Computed properties of RhNi4Cu15 (P4/mmm)

The starting structure is a calculated one from the Alexandria database (agm006031177).

Our DFT code relaxed the cell in r2SCAN, with our DFT code's soft PAW datasets, plane waves to 500 eV, Gaussian smearing of 0.1 eV. A copy was also relaxed with PBEsol (our DFT code), the machine-learned potential MACE-MPA-0 and the hybrid HSE06 (our DFT code).

Computing times, on virtual CPUs of a shared AMD EPYC server
Method | k-points | One run
r2SCAN (our DFT code) | 10×10×2 | 94 s on 6 CPUs
r2SCAN (VASP) | 10×10×2 | not given
PBEsol (our DFT code) | 10×10×2 | 78 s on 8 CPUs
r2SCAN+rVV10 (our DFT code) | 10×10×2 | 83 s on 2 CPUs
MGGAC (VASP) | 10×10×2 | not given
HSE06 (our DFT code) | 10×10×2 | 2.2 min on 16 CPUs
MACE-MPA-0 | n/a | under 1 s on 1 CPU
One run is the wall time to compute the 20-atom cell from scratch, at fixed geometry with those k-points, plus any analysis of its bands, orbitals and charges, which differs between methods.

The properties listed below are for a state with no moment on Ni. HSE06 tends to make a metal's bands too wide and its moments too large, so a GGA is often nearer to measurement. The density of states is a broadened average over interpolated bands, and can be 20% or more from the value at the Fermi level itself. The k-mesh alone can make changes of about 3% in the density of states, so its trend here is hardly resolved.

{"space_group": "P4/mmm (No. 123)", "abc_angstrom": [3.564, 3.564, 17.852], "angles": [90, 90, 90], "sites": [["Ni", "2g", 0, 0, 0.2047], ["Ni", "2g", 0, 0, 0.4016], ["Cu", "1c", 0.5, 0.5, 0], ["Cu", "2e", 0, 0.5, 0.5], ["Cu", "2h", 0.5, 0.5, 0.2047], ["Cu", "2h", 0.5, 0.5, 0.4016], ["Cu", "4i", 0, 0.5, 0.106], ["Cu", "4i", 0, 0.5, 0.3032], ["Rh", "1a", 0, 0, 0]]}

Property | r2SCAN | PBEsol | MACE-MPA-0 | HSE06
Formation energy (eV/atom) | 0.035 | 0.026 | 0.017 | 0.062
Bulk modulus (GPa) | n/a | 186 | 142 | n/a
Density of states within 0.4 eV of E_F (states/eV per atom) | 0.70 | 0.75 | n/a | 0.35
Shear modulus (GPa) | n/a | 58 | 55 | n/a

At 0 K, MACE-MPA-0 finds no imaginary vibration in a supercell of 80 atoms. In r2SCAN it is unstable against its elements.